Computed properties of Y8AlSb3Te4 (R-3m)

This crystal was built from Y8GaSb3Te4 (R-3m) by replacing Ga by Al.

We optimised the atoms and lattice with plane-wave r2SCAN in VASP, keeping the symmetry. We then ran GAM (VASP) on the result. For comparison we relaxed it with PBEsol (VASP) and the machine-learned potential MACE-MPA-0.

Computing times, on virtual CPUs of a shared Intel Xeon server
Method | k-points | One run
r2SCAN (VASP) | 5×5×5 | not given
r2SCAN (GPAW) | 5×5×5 | 54 min on 8 CPUs
PBEsol (VASP) | 5×5×5 | not given
GAM (VASP) | 5×5×5 | not given
MACE-MPA-0 | n/a | under 1 s on 1 CPU
One run is the wall time to compute the 16-atom cell from scratch, at fixed geometry with those k-points, plus any analysis of its bands, orbitals and charges, which differs between methods.

GAM is a nonseparable gradient functional of the Minnesota family, made for molecules, including those with transition metals. The density of states is a broadened average over interpolated bands, and can be 20% or more from the value at the Fermi level itself.

Method | Formation energy (eV/atom) | Volume per atom (Å³) | Bulk modulus (GPa) | Density of states within 0.4 eV of E_F (states/eV per atom)
r2SCAN | −1.394 | 29.62 | n/a | 0.32
PBEsol | −1.202 | 28.27 | n/a | 0.37
MACE-MPA-0 | −1.183 | 29.59 | 55 | n/a
GAM | n/a | n/a | n/a | 0.37

It has no band gap in r2SCAN, and the states at the Fermi level are mainly Y d.

At 0 K, MACE-MPA-0 finds no imaginary vibration at the zone centre.

The crystal is trigonal (R-3m). Its primitive cell in extended XYZ format, in Å:
16
Lattice="4.3689 2.5224 7.1671 -4.3689 2.5224 7.1671 0 -5.0448 7.1671" pbc="T T T"
Al 0 0 0
Y 0 0 5.468
Y 0 0 16.034
Y -2.252 1.3 8.838
Y 2.252 -1.3 12.663
Y 0 -2.601 8.838
Y 0 2.601 12.663
Y 2.252 1.3 8.838
Y -2.252 -1.3 12.663
Sb 0 2.522 7.167
Sb -2.184 -1.261 7.167
Sb 2.184 -1.261 7.167
Te 0 0 10.751
Te 0 -2.522 3.584
Te 2.184 1.261 3.584
Te -2.184 1.261 3.584